Relaxed structures: Hf5Al2C3

Biaxial strain was applied to Hf5Al2C3 in the (0001) plane. Positive strain is tensile. Indices refer to the conventional cell of the ordered crystal (R-3m). The atoms and the rest of the lattice relaxed, so that the only stress is the imposed one.

Hf5Al2C3 (R-3m), -1.2% biaxial strain in the (0001) plane, relaxed in PBE (VASP):
{"group": "R-3m", "cell": {"a": 3.244, "c": 51.416}, "sites": [["Al", "6c", 0, 0, 0.4036], ["C", "3a", 0, 0, 0], ["C", "6c", 0, 0, 0.1396], ["Hf", "3b", 0, 0, 0.5], ["Hf", "6c", 0, 0, 0.2169], ["Hf", "6c", 0, 0, 0.3089]]}

Hf5Al2C3 (R-3m), -2.4% biaxial strain in the (0001) plane, relaxed in PBE (VASP):
{"group": "R-3m", "cell": {"a": 3.205, "c": 51.743}, "sites": [["Al", "6c", 0, 0, 0.4036], ["C", "3a", 0, 0, 0], ["C", "6c", 0, 0, 0.1396], ["Hf", "3b", 0, 0, 0.5], ["Hf", "6c", 0, 0, 0.2169], ["Hf", "6c", 0, 0, 0.3088]]}

Hf5Al2C3 (R-3m), -3.6% biaxial strain in the (0001) plane, relaxed in PBE (VASP):
{"group": "R-3m", "cell": {"a": 3.166, "c": 52.089}, "sites": [["Al", "6c", 0, 0, 0.4036], ["C", "3a", 0, 0, 0], ["C", "6c", 0, 0, 0.1397], ["Hf", "3b", 0, 0, 0.5], ["Hf", "6c", 0, 0, 0.217], ["Hf", "6c", 0, 0, 0.3088]]}

Hf5Al2C3 (R-3m), -3.6% biaxial strain in the (0001) plane, other dimensions held, relaxed in PBE (VASP):
{"group": "R-3m", "cell": {"a": 3.166, "c": 51.095}, "sites": [["Al", "6c", 0, 0, 0.4035], ["C", "3a", 0, 0, 0], ["C", "6c", 0, 0, 0.1395], ["Hf", "3b", 0, 0, 0.5], ["Hf", "6c", 0, 0, 0.2175], ["Hf", "6c", 0, 0, 0.3085]]}
